Relaxed structures: Be2YTaSi2

In Be2YTaSi2, one Y atom in 4 was replaced by La, Gd or Lu. All runs used one cell of 24 atoms, in which the atoms and the lattice relaxed.

La substituting for Y in Be2YTaSi2 (P-3m1), 1 in 4, relaxed in PBEsol (VASP):
{"group": "P-3m1", "cell": {"a": 7.44, "c": 7.434}, "sites": [["Be", "2d", "1/3", "2/3", 0.2088], ["Be", "6i", 0.167, 0.3341, 0.7909], ["La", "1b", 0, 0, 0.5], ["Si", "2d", "1/3", "2/3", 0.7693], ["Si", "6i", 0.1679, 0.3358, 0.2273], ["Ta", "1a", 0, 0, 0], ["Ta", "3e", 0, 0.5, 0], ["Y", "3f", 0, 0.5, 0.5]]}

Lu substituting for Y in Be2YTaSi2 (P-3m1), 1 in 4, relaxed in PBEsol (VASP):
{"group": "P-3m1", "cell": {"a": 7.406, "c": 7.273}, "sites": [["Be", "2d", "1/3", "2/3", 0.2158], ["Be", "6i", 0.1665, 0.3331, 0.7842], ["Lu", "1b", 0, 0, 0.5], ["Si", "2d", "1/3", "2/3", 0.7677], ["Si", "6i", 0.1661, 0.3322, 0.2338], ["Ta", "1a", 0, 0, 0], ["Ta", "3e", 0, 0.5, 0], ["Y", "3f", 0, 0.5, 0.5]]}
